Relaxed structures: CaNiH3

In CaNiH3, one Ca atom in 7 was replaced by Mg, Ti or Cd. All runs used one cell of 35 atoms, in which the atoms and the lattice relaxed.

CaNiH3 (R-3m), relaxed in PBEsol (VASP):
{"group": "R-3m", "cell": {"a": 4.922, "c": 6.026}, "sites": [["Ca", "3b", 0, 0, 0.5], ["H", "9d", 0, 0.5, 0.5], ["Ni", "3a", 0, 0, 0]]}

Mg substituting for Ca in CaNiH3 (R-3m), 1 in 7, relaxed in PBEsol (VASP):
{"group": "R-3", "cell": {"a": 12.926, "c": 5.993}, "sites": [["Ca", "18f", 0.0468, 0.2371, 0.1678], ["H", "9d", 0, 0.5, 0.5], ["H", "18f", 0.0234, 0.6179, 0.8346], ["H", "18f", 0.0236, 0.119, 0.8349], ["H", "18f", 0.0713, 0.8574, 0.5001], ["Mg", "3b", 0, 0, 0.5], ["Ni", "3a", 0, 0, 0], ["Ni", "18f", 0.0467, 0.2341, 0.6643]]}

Ti substituting for Ca in CaNiH3 (R-3m), 1 in 7, spin-polarized, relaxed in PBEsol (VASP):
{"group": "R-3", "cell": {"a": 12.888, "c": 5.967}, "sites": [["Ca", "18f", 0.047, 0.238, 0.1663], ["H", "9d", 0, 0.5, 0.5], ["H", "18f", 0.0222, 0.1125, 0.8198], ["H", "18f", 0.0234, 0.6171, 0.8373], ["H", "18f", 0.0671, 0.8661, 0.5004], ["Ni", "3a", 0, 0, 0], ["Ni", "18f", 0.0466, 0.2336, 0.6645], ["Ti", "3b", 0, 0, 0.5]]}

Cd substituting for Ca in CaNiH3 (R-3m), 1 in 7, relaxed in PBEsol (VASP):
{"group": "R-3", "cell": {"a": 12.944, "c": 6.017}, "sites": [["Ca", "18f", 0.0459, 0.2356, 0.1706], ["Cd", "3b", 0, 0, 0.5], ["H", "9d", 0, 0.5, 0.5], ["H", "18f", 0.0235, 0.6183, 0.8329], ["H", "18f", 0.0244, 0.1233, 0.8451], ["H", "18f", 0.0743, 0.8515, 0.4997], ["Ni", "3a", 0, 0, 0], ["Ni", "18f", 0.0468, 0.2348, 0.6642]]}
